Trigonal La2Ag4ZnGa from first principles

This crystal was built from La2Ag4InGa (R-3m; itself made from CeAg2In by substitution) by replacing In by Pb, then replacing Pb by Zn.

How was it computed?
The geometry is from LDA (GPAW, 550 eV cutoff) under symmetry constraints. Values from the machine-learned potential PET-MAD-S 1.6 follow a separate relaxation.

Computing times, on virtual CPUs of a shared server
Method | k-points | One run
LDA (GPAW) | 8×8×8 | 13 min on 8 CPUs
PET-MAD-S 1.6 | n/a | under 1 s on 1 CPU
One run is the wall time to compute the 8-atom cell from scratch, at fixed geometry with those k-points, plus any analysis of its bands, orbitals and charges, which differs between methods.

A machine-learned potential finds that this structure, once disturbed, distorts and gains at least 79 meV per atom. The density of states is a broadened average over interpolated bands, and can be 20% or more from the value at the Fermi level itself.

Where are the atoms?
The crystal is trigonal (R-3m). Its primitive cell in JSON:
{"lattice_angstrom": [[-4.3333, 0.0, 2.5018], [4.3333, 0.0, 2.5018], [1.4444, 7.6141, -2.5018]], "species": ["Ga", "Ag", "Ag", "Ag", "Ag", "Zn", "La", "La"], "fractional": [[0.0, 0.0, 0.0], [0.2358, 0.1179, 0.3537], [0.7676, 0.3838, 0.1515], [0.2324, 0.6162, 0.8485], [0.7642, 0.8821, 0.6463], [0.0, 0.5, 0.5], [0.4971, 0.7485, 0.2456], [0.5029, 0.2515, 0.7544]]}

What does the calculation predict?
Formation energy (eV/atom): LDA gives −0.214, PET-MAD-S 1.6 gives −0.242
Volume per atom (Å³): LDA gives 20.64, PET-MAD-S 1.6 gives 21.73
Density of states at E_F (states/eV per atom): LDA gives 0.52

It has no band gap in LDA.

What is known of its stability?
At 0 K, PET-MAD-S 1.6 finds it unstable against strain.